Crystal record: Na2HfF6 (P-62m)

This crystal was built from Na2ZrF6 (P-62m) by replacing Zr by Hf.

Our DFT code relaxed the cell in r2SCAN, with our DFT code's soft PAW datasets, plane waves to 500 eV, Gaussian smearing of 0.02 eV. That geometry also served for the hybrid HSE06 (VASP) and RPA@r2SCAN (VASP). A copy was also relaxed with PBEsol (our DFT code).

Computing times, on virtual CPUs of a shared AMD EPYC server
Method | k-points | One run
r2SCAN (our DFT code) | 5×5×8 | 32 s on 1 CPU
PBEsol (our DFT code) | 5×5×8 | 18 s on 1 CPU
r2SCAN+D3(BJ)-ATM (our DFT code) | 5×5×8 | 16 s on 1 CPU
TASK (VASP) | 5×5×8 | not given
HSE06 (VASP) | 3×3×4 | not given
HSE03 (our DFT code) | 3×3×4 | 44 s on 1 CPU
RPA@r2SCAN (VASP) | n/a | not given
HSE06+BSE (VASP) | 4×4×6 | not given
One run is the wall time to compute the 9-atom cell from scratch, at fixed geometry with those k-points, plus any analysis of its bands, orbitals and charges, which differs between methods. The time of a method with +BSE in its name includes its semilocal bands and screening, but not the run whose gap it borrows. The RPA's time for a cell covers about twenty starts of its program, on the primitive cell and several k-meshes, which count as one run.

The RPA's numerical error is about 5 meV per atom in a crystal with a clear gap and 15 in one without, or at times three times that, so it doesn't resolve smaller differences.

Property | Method and value
Band gap (eV) | r2SCAN gives 8.33, HSE06 gives 9.75, PBEsol gives 7.28
Formation energy (eV/atom) | r2SCAN gives −3.638, PBEsol gives −3.355, RPA@r2SCAN gives −3.554
Volume per atom (Å³) | r2SCAN gives 11.09, PBEsol gives 11.24
Mean static permittivity | r2SCAN gives 9.1, PBEsol gives 10.1
Bulk modulus (GPa) | PBEsol gives 65
Harmonic-mean electron mass (m_e) | PBEsol gives 0.586
Long-wavelength refractive index | r2SCAN gives 1.51, PBEsol gives 1.54
Shear modulus (GPa) | PBEsol gives 30
Debye temperature from elasticity (K) | PBEsol gives 343

In r2SCAN the gap is indirect; the valence edge is mainly F p. TASK in the program VASP disagrees on the harmonic-mean electron mass, giving 2.576 m_e. Excitons were added by the Bethe-Salpeter equation (HSE06+BSE, in VASP), on PBEsol bands moved rigidly to the gap of HSE06. In tests, such excitons' binding energies lay up to 35% above those of published calculations. The ions are held still. In a polar crystal their screening weakens the real binding, at times severalfold if it is well under 1 eV. The equation's k-mesh and limited bands can put its refractive index 5% off, or 10% near the absorption edge. HSE06's gap is often 1 to 3 eV too narrow in a wide-gap crystal, and about 1 eV in a thin film, which puts the excitons too low by as much, and an index up to 15% too high. In HSE06+BSE, the lowest direct exciton's binding energy is 2.46 eV, the lowest bright exciton's energy is 7.98 eV and the mean refractive index at 589 nm is 1.59. The binding energy counts from the smallest direct gap, and that exciton is dark or weak.

At 0 K, r2SCAN finds no imaginary vibration at the zone centre.

{"space_group": "P-62m (No. 189)", "abc_angstrom": [5.817, 5.817, 3.405], "angles": [90, 90, 120], "sites": [["F", "3f", 0, 0.2403, 0], ["F", "3g", 0, 0.6444, 0.5], ["Na", "2c", 0.3333, 0.6667, 0], ["Hf", "1b", 0, 0, 0.5]]}